Relaxed structures: Hg5SSeTe3

Biaxial strain was applied to Hg5SSeTe3 in the (0001) plane. Positive strain is tensile. Indices refer to the conventional cell of the ordered crystal (R3m). The atoms and the rest of the lattice relaxed, so that the only stress is the imposed one.

Hg5SSeTe3 (R3m), relaxed in PBEsol (VASP):
{"group": "R3m", "cell": {"a": 4.471, "c": 54.772}, "sites": [["Hg", "3a", 0, 0, 0.1987], ["Hg", "3a", 0, 0, 0.4033], ["Hg", "3a", 0, 0, 0.6029], ["Hg", "3a", 0, 0, 0.795], ["Hg", "3a", 0, 0, 0.9995], ["S", "3a", 0, 0, 0.7487], ["Se", "3a", 0, 0, 0.9511], ["Te", "3a", 0, 0, 0.1477], ["Te", "3a", 0, 0, 0.3518], ["Te", "3a", 0, 0, 0.5514]]}

Hg5SSeTe3 (R3m), relaxed in SOGGA (VASP):
{"group": "R3m", "cell": {"a": 4.449, "c": 54.528}, "sites": [["Hg", "3a", 0, 0, 0.1987], ["Hg", "3a", 0, 0, 0.4034], ["Hg", "3a", 0, 0, 0.6029], ["Hg", "3a", 0, 0, 0.795], ["Hg", "3a", 0, 0, 0.9994], ["S", "3a", 0, 0, 0.7486], ["Se", "3a", 0, 0, 0.9511], ["Te", "3a", 0, 0, 0.1477], ["Te", "3a", 0, 0, 0.3518], ["Te", "3a", 0, 0, 0.5514]]}

Hg5SSeTe3 (R3m), -1.6% biaxial strain in the (0001) plane, relaxed in r2SCAN (VASP):
{"group": "R3m", "cell": {"a": 4.44, "c": 55.979}, "sites": [["Hg", "3a", 0, 0, 0.001], ["Hg", "3a", 0, 0, 0.2054], ["Hg", "3a", 0, 0, 0.3975], ["Hg", "3a", 0, 0, 0.5971], ["Hg", "3a", 0, 0, 0.8018], ["S", "3a", 0, 0, 0.2509], ["Se", "3a", 0, 0, 0.0485], ["Te", "3a", 0, 0, 0.4482], ["Te", "3a", 0, 0, 0.6478], ["Te", "3a", 0, 0, 0.8518]]}

Hg5SSeTe3 (R3m), -1.6% biaxial strain in the (0001) plane, relaxed in PBEsol (VASP):
{"group": "R3m", "cell": {"a": 4.399, "c": 55.525}, "sites": [["Hg", "3a", 0, 0, 0.1982], ["Hg", "3a", 0, 0, 0.403], ["Hg", "3a", 0, 0, 0.6025], ["Hg", "3a", 0, 0, 0.7946], ["Hg", "3a", 0, 0, 0.999], ["S", "3a", 0, 0, 0.749], ["Se", "3a", 0, 0, 0.9515], ["Te", "3a", 0, 0, 0.1482], ["Te", "3a", 0, 0, 0.3523], ["Te", "3a", 0, 0, 0.5519]]}

Hg5SSeTe3 (R3m), -1.6% biaxial strain in the (0001) plane, relaxed in SOGGA (VASP):
{"group": "R3m", "cell": {"a": 4.377, "c": 55.299}, "sites": [["Hg", "3a", 0, 0, 0.1982], ["Hg", "3a", 0, 0, 0.403], ["Hg", "3a", 0, 0, 0.6025], ["Hg", "3a", 0, 0, 0.7945], ["Hg", "3a", 0, 0, 0.9989], ["S", "3a", 0, 0, 0.749], ["Se", "3a", 0, 0, 0.9515], ["Te", "3a", 0, 0, 0.1482], ["Te", "3a", 0, 0, 0.3523], ["Te", "3a", 0, 0, 0.5519]]}

Hg5SSeTe3 (R3m), -0.8% biaxial strain in the (0001) plane, relaxed in r2SCAN (VASP):
{"group": "R3m", "cell": {"a": 4.476, "c": 55.593}, "sites": [["Hg", "3a", 0, 0, 0.1985], ["Hg", "3a", 0, 0, 0.403], ["Hg", "3a", 0, 0, 0.6027], ["Hg", "3a", 0, 0, 0.7949], ["Hg", "3a", 0, 0, 0.9992], ["S", "3a", 0, 0, 0.7489], ["Se", "3a", 0, 0, 0.9513], ["Te", "3a", 0, 0, 0.1479], ["Te", "3a", 0, 0, 0.3519], ["Te", "3a", 0, 0, 0.5516]]}

Hg5SSeTe3 (R3m), -0.8% biaxial strain in the (0001) plane, relaxed in PBEsol (VASP):
{"group": "R3m", "cell": {"a": 4.435, "c": 55.144}, "sites": [["Hg", "3a", 0, 0, 0.0008], ["Hg", "3a", 0, 0, 0.2052], ["Hg", "3a", 0, 0, 0.3973], ["Hg", "3a", 0, 0, 0.5969], ["Hg", "3a", 0, 0, 0.8015], ["S", "3a", 0, 0, 0.2512], ["Se", "3a", 0, 0, 0.0487], ["Te", "3a", 0, 0, 0.4484], ["Te", "3a", 0, 0, 0.648], ["Te", "3a", 0, 0, 0.852]]}

Hg5SSeTe3 (R3m), -0.8% biaxial strain in the (0001) plane, relaxed in SOGGA (VASP):
{"group": "R3m", "cell": {"a": 4.413, "c": 54.908}, "sites": [["Hg", "3a", 0, 0, 0.0008], ["Hg", "3a", 0, 0, 0.2053], ["Hg", "3a", 0, 0, 0.3973], ["Hg", "3a", 0, 0, 0.5968], ["Hg", "3a", 0, 0, 0.8016], ["S", "3a", 0, 0, 0.2512], ["Se", "3a", 0, 0, 0.0487], ["Te", "3a", 0, 0, 0.4483], ["Te", "3a", 0, 0, 0.6479], ["Te", "3a", 0, 0, 0.852]]}

Hg5SSeTe3 (R3m), +0.8% biaxial strain in the (0001) plane, relaxed in r2SCAN (VASP):
{"group": "R3m", "cell": {"a": 4.548, "c": 54.856}, "sites": [["Hg", "3a", 0, 0, 0.1989], ["Hg", "3a", 0, 0, 0.4033], ["Hg", "3a", 0, 0, 0.6031], ["Hg", "3a", 0, 0, 0.7954], ["Hg", "3a", 0, 0, 0.9997], ["S", "3a", 0, 0, 0.7486], ["Se", "3a", 0, 0, 0.9509], ["Te", "3a", 0, 0, 0.1475], ["Te", "3a", 0, 0, 0.3515], ["Te", "3a", 0, 0, 0.5512]]}

Hg5SSeTe3 (R3m), +0.8% biaxial strain in the (0001) plane, relaxed in PBEsol (VASP):
{"group": "R3m", "cell": {"a": 4.506, "c": 54.411}, "sites": [["Hg", "3a", 0, 0, 0.0003], ["Hg", "3a", 0, 0, 0.2047], ["Hg", "3a", 0, 0, 0.3969], ["Hg", "3a", 0, 0, 0.5966], ["Hg", "3a", 0, 0, 0.8011], ["S", "3a", 0, 0, 0.2515], ["Se", "3a", 0, 0, 0.0491], ["Te", "3a", 0, 0, 0.4488], ["Te", "3a", 0, 0, 0.6485], ["Te", "3a", 0, 0, 0.8525]]}

Hg5SSeTe3 (R3m), +0.8% biaxial strain in the (0001) plane, relaxed in SOGGA (VASP):
{"group": "R3m", "cell": {"a": 4.484, "c": 54.158}, "sites": [["Hg", "3a", 0, 0, 0.1989], ["Hg", "3a", 0, 0, 0.4035], ["Hg", "3a", 0, 0, 0.6031], ["Hg", "3a", 0, 0, 0.7952], ["Hg", "3a", 0, 0, 0.9997], ["S", "3a", 0, 0, 0.7484], ["Se", "3a", 0, 0, 0.9509], ["Te", "3a", 0, 0, 0.1475], ["Te", "3a", 0, 0, 0.3516], ["Te", "3a", 0, 0, 0.5512]]}

Hg5SSeTe3 (R3m), +1.6% biaxial strain in the (0001) plane, relaxed in r2SCAN (VASP):
{"group": "R3m", "cell": {"a": 4.584, "c": 54.494}, "sites": [["Hg", "3a", 0, 0, 0.1992], ["Hg", "3a", 0, 0, 0.4034], ["Hg", "3a", 0, 0, 0.6032], ["Hg", "3a", 0, 0, 0.7956], ["Hg", "3a", 0, 0, 0.9999], ["S", "3a", 0, 0, 0.7485], ["Se", "3a", 0, 0, 0.9507], ["Te", "3a", 0, 0, 0.1473], ["Te", "3a", 0, 0, 0.3512], ["Te", "3a", 0, 0, 0.551]]}

Hg5SSeTe3 (R3m), +1.6% biaxial strain in the (0001) plane, relaxed in PBEsol (VASP):
{"group": "R3m", "cell": {"a": 4.542, "c": 54.059}, "sites": [["Hg", "3a", 0, 0, 0.0001], ["Hg", "3a", 0, 0, 0.2045], ["Hg", "3a", 0, 0, 0.3967], ["Hg", "3a", 0, 0, 0.5965], ["Hg", "3a", 0, 0, 0.8009], ["S", "3a", 0, 0, 0.2517], ["Se", "3a", 0, 0, 0.0493], ["Te", "3a", 0, 0, 0.449], ["Te", "3a", 0, 0, 0.6487], ["Te", "3a", 0, 0, 0.8527]]}

Hg5SSeTe3 (R3m), +1.6% biaxial strain in the (0001) plane, relaxed in SOGGA (VASP):
{"group": "R3m", "cell": {"a": 4.52, "c": 53.796}, "sites": [["Hg", "3a", 0, 0, 0.0001], ["Hg", "3a", 0, 0, 0.2046], ["Hg", "3a", 0, 0, 0.3967], ["Hg", "3a", 0, 0, 0.5964], ["Hg", "3a", 0, 0, 0.8009], ["S", "3a", 0, 0, 0.2517], ["Se", "3a", 0, 0, 0.0493], ["Te", "3a", 0, 0, 0.449], ["Te", "3a", 0, 0, 0.6487], ["Te", "3a", 0, 0, 0.8527]]}

Hg5SSeTe3 (R3m), +1.6% biaxial strain in the (0001) plane, other dimensions held, relaxed in r2SCAN (VASP):
{"group": "R3m", "cell": {"a": 4.584, "c": 55.219}, "sites": [["Hg", "3a", 0, 0, 0.199], ["Hg", "3a", 0, 0, 0.4031], ["Hg", "3a", 0, 0, 0.603], ["Hg", "3a", 0, 0, 0.7955], ["Hg", "3a", 0, 0, 0.9997], ["S", "3a", 0, 0, 0.7488], ["Se", "3a", 0, 0, 0.951], ["Te", "3a", 0, 0, 0.1475], ["Te", "3a", 0, 0, 0.3514], ["Te", "3a", 0, 0, 0.5511]]}

Hg5SSeTe3 (R3m), +1.6% biaxial strain in the (0001) plane, other dimensions held, relaxed in PBEsol (VASP):
{"group": "R3m", "cell": {"a": 4.542, "c": 54.772}, "sites": [["Hg", "3a", 0, 0, 0.0003], ["Hg", "3a", 0, 0, 0.2046], ["Hg", "3a", 0, 0, 0.397], ["Hg", "3a", 0, 0, 0.5967], ["Hg", "3a", 0, 0, 0.801], ["S", "3a", 0, 0, 0.2513], ["Se", "3a", 0, 0, 0.0491], ["Te", "3a", 0, 0, 0.4489], ["Te", "3a", 0, 0, 0.6486], ["Te", "3a", 0, 0, 0.8524]]}

Hg5SSeTe3 (R3m), +1.6% biaxial strain in the (0001) plane, other dimensions held, relaxed in SOGGA (VASP):
{"group": "R3m", "cell": {"a": 4.52, "c": 54.527}, "sites": [["Hg", "3a", 0, 0, 0.0003], ["Hg", "3a", 0, 0, 0.2047], ["Hg", "3a", 0, 0, 0.397], ["Hg", "3a", 0, 0, 0.5967], ["Hg", "3a", 0, 0, 0.8011], ["S", "3a", 0, 0, 0.2514], ["Se", "3a", 0, 0, 0.0491], ["Te", "3a", 0, 0, 0.4489], ["Te", "3a", 0, 0, 0.6485], ["Te", "3a", 0, 0, 0.8525]]}
